Computed properties of Au2HgInSn (P-6m2)

Au2HgInSn was built from Au2CdInSn (P-6m2; itself made from Au2InGa2 by substitution) by replacing Cd by Hg.

The geometry is from PBEsol (ABINIT, 26 Ha cutoff) under symmetry constraints. Values from the machine-learned potential MACE-MPA-0 and PBE+D3(BJ) (VASP) follow a separate relaxation.

Computing times, on virtual CPUs of a shared server
Method | k-points | One run
PBEsol (ABINIT) | 9×9×3 | 13 min on 16 CPUs
PBE+D3(BJ) (VASP) | 9×9×3 | not given
SCAN (VASP) | 9×9×3 | not given
MACE-MPA-0 | n/a | under 1 s on 1 CPU
One run is the wall time to compute the 10-atom cell from scratch, at fixed geometry with those k-points, plus any analysis of its bands, orbitals and charges, which differs between methods.

The density of states is a broadened average over interpolated bands, and can be 20% or more from the value at the Fermi level itself.

The crystal is hexagonal (P-6m2). Its primitive cell in extended XYZ format, in Å:
10
Lattice="4.39 0 0 -2.195 3.8018 0 0 0 13.6746" pbc="T T T"
Hg 2.195 1.267 2.507
Hg 2.195 1.267 11.168
In 0 0 6.837
In 0 0 0
Sn 0 2.535 4.253
Sn 0 2.535 9.422
Au 2.195 1.267 8.231
Au 0 2.535 12.309
Au 0 2.535 1.365
Au 2.195 1.267 5.444

Method | Formation energy (eV/atom) | Volume per atom (Å³) | Bulk modulus (GPa) | Density of states at E_F (states/eV per atom)
PBEsol | −0.149 | 22.82 | n/a | 0.38
MACE-MPA-0 | −0.126 | 24.67 | 55 | n/a
PBE+D3(BJ) | −0.100 | 23.25 | n/a | 0.40

It has no band gap in PBEsol.

At 0 K, MACE-MPA-0 finds no imaginary vibration in a supercell of 40 atoms.